Orthorhombic LiTaS3 from first principles

LiTaS3 was built from LiTaO3 (Pnma) by replacing O by S.

Method
We optimised the atoms and lattice with plane-wave PBEsol in VASP, keeping the symmetry. We then ran the hybrid HSE06 (VASP) and r2SCAN (VASP) on the result. For comparison we relaxed it with the machine-learned potential MACE-MPA-0+D3(BJ).

Computing times, on virtual CPUs of a shared Intel Xeon server
Method | k-points | One run
PBEsol (VASP) | 3×2×4 | 2.8 min on 2 CPUs
r2SCAN (VASP) | 3×2×4 | 6.8 min on 2 CPUs
TASK (VASP) | 3×2×4 | 5.5 min on 2 CPUs
r2SCANh (VASP) | 2×1×2 | 5.8 min on 6 CPUs
HSE06 (VASP) | 2×1×2 | 4.2 min on 6 CPUs
MACE-MPA-0+D3(BJ) | n/a | under 1 s on 1 CPU
One run is the wall time to compute the 20-atom cell from scratch, at fixed geometry with those k-points, plus any analysis of its bands, orbitals and charges, which differs between methods.

The formation energy's elemental references include the S8 molecule.

Structure
data_LiTaS3
_symmetry_space_group_name_H-M 'Pnma'
_symmetry_Int_Tables_number 62
_cell_length_a 6.007
_cell_length_b 10.923
_cell_length_c 5.55
_cell_angle_alpha 90
_cell_angle_beta 90
_cell_angle_gamma 90
loop_
_atom_site_label
_atom_site_fract_x
_atom_site_fract_y
_atom_site_fract_z
Li1 0 0 0
S1 0.0602 0.75 0.1816
S2 0.3315 0.1026 0.1648
Ta1 0.1483 0.25 0.4143

Li has 4 S at 2.40 to 2.46 Å; Ta has 6 S at 2.29 to 2.57 Å.

Properties
Property | Method and value
Band gap (eV) | PBEsol gives 0.28, HSE06 gives 0.96, r2SCAN gives 0.51
Formation energy (eV/atom) | PBEsol gives −0.961, MACE-MPA-0+D3(BJ) gives −1.053
Volume per atom (Å³) | PBEsol gives 18.21, MACE-MPA-0+D3(BJ) gives 17.99
Bulk modulus (GPa) | MACE-MPA-0+D3(BJ) gives 50
Harmonic-mean electron mass (m_e) | r2SCAN gives 0.649
Harmonic-mean hole mass (m_e) | r2SCAN gives 0.87
Highest TO phonon at Γ (cm⁻¹) | PBEsol gives 464, MACE-MPA-0+D3(BJ) gives 472

The PBEsol gap is so narrow that the bands may be crossed or inverted.

Stability
At 0 K, PBEsol finds it unstable, with imaginary vibration at the zone centre (down to 141i cm⁻¹).